Relaxed structures: VIr

In VIr, one V atom in 16 was replaced by Li, Na or Pd. All runs used one cell of 32 atoms, in which the atoms and the lattice relaxed.

Li substituting for V in VIr (P4/mmm), 1 in 16, relaxed in PBEsol (our DFT code):
{"group": "I4/mmm", "cell": {"a": 7.716, "c": 14.398}, "sites": [["Ir", "16n", 0, 0.2483, 0.3748], ["Ir", "16n", 0, 0.2508, 0.1242], ["Li", "2a", 0, 0, 0], ["V", "2b", 0, 0, 0.5], ["V", "4c", 0, 0.5, 0], ["V", "4d", 0, 0.5, 0.25], ["V", "4e", 0, 0, 0.2473], ["V", "8f", 0.25, 0.25, 0.25], ["V", "8h", 0.2473, 0.2473, 0.5]]}

Li substituting for V in VIr (P4/mmm), 1 in 16, relaxed in r2SCAN (VASP):
{"group": "I4/mmm", "cell": {"a": 7.793, "c": 14.377}, "sites": [["Ir", "16n", 0, 0.2482, 0.3747], ["Ir", "16n", 0, 0.2508, 0.1235], ["Li", "2a", 0, 0, 0], ["V", "2b", 0, 0, 0.5], ["V", "4c", 0, 0.5, 0], ["V", "4d", 0, 0.5, 0.25], ["V", "4e", 0, 0, 0.2468], ["V", "8f", 0.25, 0.25, 0.25], ["V", "8h", 0.2478, 0.2478, 0.5]]}

Na substituting for V in VIr (P4/mmm), 1 in 16, relaxed in PBEsol (our DFT code):
{"group": "I4/mmm", "cell": {"a": 7.741, "c": 14.486}, "sites": [["Ir", "16n", 0, 0.2478, 0.3746], ["Ir", "16n", 0, 0.2555, 0.1288], ["Na", "2a", 0, 0, 0], ["V", "2b", 0, 0, 0.5], ["V", "4c", 0, 0.5, 0], ["V", "4d", 0, 0.5, 0.25], ["V", "4e", 0, 0, 0.2467], ["V", "8f", 0.25, 0.25, 0.25], ["V", "8h", 0.2426, 0.2426, 0.5]]}

Na substituting for V in VIr (P4/mmm), 1 in 16, relaxed in r2SCAN (VASP):
{"group": "I4/mmm", "cell": {"a": 7.817, "c": 14.463}, "sites": [["Ir", "16n", 0, 0.2478, 0.3743], ["Ir", "16n", 0, 0.2555, 0.1284], ["Na", "2a", 0, 0, 0], ["V", "2b", 0, 0, 0.5], ["V", "4c", 0, 0.5, 0], ["V", "4d", 0, 0.5, 0.25], ["V", "4e", 0, 0, 0.2463], ["V", "8f", 0.25, 0.25, 0.25], ["V", "8h", 0.2429, 0.2429, 0.5]]}

Pd substituting for V in VIr (P4/mmm), 1 in 16, spin-polarized, relaxed in PBEsol (our DFT code):
{"group": "I4/mmm", "cell": {"a": 7.688, "c": 14.614}, "sites": [["Ir", "16n", 0, 0.2492, 0.3773], ["Ir", "16n", 0, 0.2507, 0.1281], ["Pd", "2a", 0, 0, 0], ["V", "2b", 0, 0, 0.5], ["V", "4c", 0, 0.5, 0], ["V", "4d", 0, 0.5, 0.25], ["V", "4e", 0, 0, 0.254], ["V", "8f", 0.25, 0.25, 0.25], ["V", "8h", 0.2461, 0.2461, 0]]}

Pd substituting for V in VIr (P4/mmm), 1 in 16, spin-polarized, relaxed in r2SCAN (VASP) (doubtful):
{"group": "I4/mmm", "cell": {"a": 7.764, "c": 14.612}, "sites": [["Ir", "16n", 0, 0.2491, 0.3776], ["Ir", "16n", 0, 0.2508, 0.1281], ["Pd", "2a", 0, 0, 0], ["V", "2b", 0, 0, 0.5], ["V", "4c", 0, 0.5, 0], ["V", "4d", 0, 0.5, 0.25], ["V", "4e", 0, 0, 0.2541], ["V", "8f", 0.25, 0.25, 0.25], ["V", "8h", 0.2451, 0.2451, 0]]}
